Trigonal MgCo3Ge2O8 from first principles

The starting structure is that of Mg2SiO4 (P-3m1), with the Mg on one of its sites replaced by Co, and Si replaced by Ge.

VASP relaxed the atoms and the lattice in PBE+U, with PBE PAW potentials (O, Mg, Co, Ge_d), a 520 eV cutoff, Gaussian smearing of 0.05 eV, U = 3.32 eV on Co d and 4×4×2 k-points along the computed cell's own vectors. r2SCAN was run once at that geometry, with no U, from the same starting spins. The spins are collinear and spin–orbit coupling is left out, so no moment has an orbital part. An atom's moment is the part within a sphere round it, so the atoms' moments needn't add up to the cell's. In a test, such moments on V to Ni lay typically 0.2 to 0.4 μB from measured ordered moments. In a test, a search of spin orders like the one below ended with antiparallel spins for three in four known antiferromagnets, and with parallel ones for seven in eight ferromagnets.

Computing times, on virtual CPUs of a shared server
Method | k-points | Work | Runs | Total CPU time
PBE+U (VASP) | 4×4×2 | 1 cell of 28 atoms, relaxed | 7 | 5.5 h
r2SCAN (VASP) | 4×4×2 | 1 cell of 28 atoms, fixed geometry | 1 | 35 min
A total includes any relaxation, mostly from another method's geometry, and further runs for band edges, spin states, other properties or references, whose cells and meshes can differ.

The PBE+U formation energy is against the pure elements, each relaxed by the same method but with no U on Co. It includes the fitted corrections of Wang et al. (2021) that the Materials Project uses: −0.687 eV for each O and −1.638 eV for each Co. In a test on known compounds, such values lay typically 0.05 eV per atom from measured enthalpies, and over 0.18 in one case of ten. It doesn't show whether the crystal is stable against other compounds.

The crystal is trigonal (P-3m1). Its 28-atom cell in POSCAR format:
MgCo3Ge2O8
1.0
6.056 0 0
-3.028 5.2446 0
0 0 10.0965
O Mg Co Ge
16 2 6 4
Direct
0.3333 0.6667 0.1439
0.8196 0.1804 0.1128
0.6667 0.3333 0.3561
0.8196 0.6392 0.1128
0.3608 0.1804 0.1128
0.1804 0.8196 0.3872
0.1804 0.3608 0.3872
0.6392 0.8196 0.3872
0.3333 0.6667 0.6439
0.8196 0.1804 0.6128
0.6667 0.3333 0.8561
0.8196 0.6392 0.6128
0.3608 0.1804 0.6128
0.1804 0.8196 0.8872
0.1804 0.3608 0.8872
0.6392 0.8196 0.8872
0 0 0
0 0 0.5
0.5 0 0.25
0 0.5 0.25
0.5 0.5 0.25
0.5 0 0.75
0 0.5 0.75
0.5 0.5 0.75
0.3333 0.6667 0.4678
0.6667 0.3333 0.0322
0.3333 0.6667 0.9678
0.6667 0.3333 0.5322

Spin moments in μB, in the same order of atoms:
PBE+U: 0.10 0.07 0.10 0.07 0.07 0.07 0.07 0.07 −0.10 −0.07 −0.10 −0.07 −0.07 −0.07 −0.07 −0.07 0.00 0.00 2.71 2.71 2.71 −2.71 −2.71 −2.71 −0.01 −0.01 0.01 0.01
r2SCAN: 0.13 0.08 0.13 0.08 0.08 0.08 0.08 0.08 −0.13 −0.08 −0.13 −0.08 −0.08 −0.08 −0.08 −0.08 0.00 0.00 2.68 2.68 2.68 −2.68 −2.68 −2.68 −0.01 −0.01 0.01 0.01

Property | Method and value
Net spin moment of the 28-atom cell | PBE+U gives 0.00 μB, r2SCAN gives 0.00 μB
Formation energy | PBE+U gives −1.907 eV/atom
Volume | PBE+U gives 11.45 Å³ per atom

In PBE+U the state given has antiparallel spins that cancel, and a gap at the computed k-points. Its spins started with sizes of 4 μB on Co. The cell was doubled to hold this order. The crystal was first relaxed from a start with parallel spins, and two other patterns of signs were then tried at that geometry. The lower lay 3 meV per atom of Co below the first state, so it was relaxed in its turn and is the one given. The first had parallel spins, with a net moment of 18.00 μB for this cell. So small a difference leaves the true order open. The relaxation kept the symmetry of the atoms and their starting spins. Any distortions of under 0.02 Å were then averaged out.